Relaxed structures: W2Mo5

Films of W2Mo5 with (0001) faces were cut to different thicknesses. Each has the bulk's composition, and bare surfaces. Indices refer to the conventional cell of the ordered crystal (R-3m). On the cubic axes of the simpler crystal in which Mo and W aren't told apart, (0001) is of the type {111}. The in-plane lattice was held at the bulk's, and all atoms relaxed.

The (0001) surface of W2Mo5 (R-3m), 6.3 Å film, relaxed in PBEsol (Quantum ESPRESSO):
7
Lattice="4.4305 0 0 -2.2152 3.8369 0 0 0 18.4361" pbc="T T F"
Mo 0 2.558 6.707
Mo 2.215 1.279 7.487
W 0 0 8.254
Mo 0 2.558 9.218
W 2.215 1.279 10.182
Mo 0 0 10.949
Mo 0 2.558 11.729

The (0001) surface of W2Mo5 (R-3m), 12.7 Å film, relaxed in PBEsol (Quantum ESPRESSO):
14
Lattice="4.4305 0 0 -2.2152 3.8369 0 0 0 24.7723" pbc="T T F"
Mo 0 2.558 6.766
Mo 2.215 1.279 7.474
W 0 0 8.207
Mo 0 2.558 9.226
W 2.215 1.279 10.097
Mo 0 0 11.031
Mo 0 2.558 11.918
Mo 2.215 1.279 12.854
Mo 0 0 13.741
W 0 2.558 14.675
Mo 2.215 1.279 15.546
W 0 0 16.565
Mo 0 2.558 17.298
Mo 2.215 1.279 18.007

The (0001) surface of W2Mo5 (R-3m), 19.0 Å film, relaxed in PBEsol (Quantum ESPRESSO):
21
Lattice="4.4305 0 0 -2.2152 3.8369 0 0 0 31.1085" pbc="T T F"
Mo 0 2.558 6.762
Mo 2.215 1.279 7.475
W 0 0 8.198
Mo 0 2.558 9.218
W 2.215 1.279 10.093
Mo 0 0 11.025
Mo 0 2.558 11.929
Mo 2.215 1.279 12.854
Mo 0 0 13.737
W 0 2.558 14.65
Mo 2.215 1.279 15.554
W 0 0 16.458
Mo 0 2.558 17.372
Mo 2.215 1.279 18.255
Mo 0 0 19.18
Mo 0 2.558 20.083
W 2.215 1.279 21.015
Mo 0 0 21.89
W 0 2.558 22.91
Mo 2.215 1.279 23.634
Mo 0 0 24.347
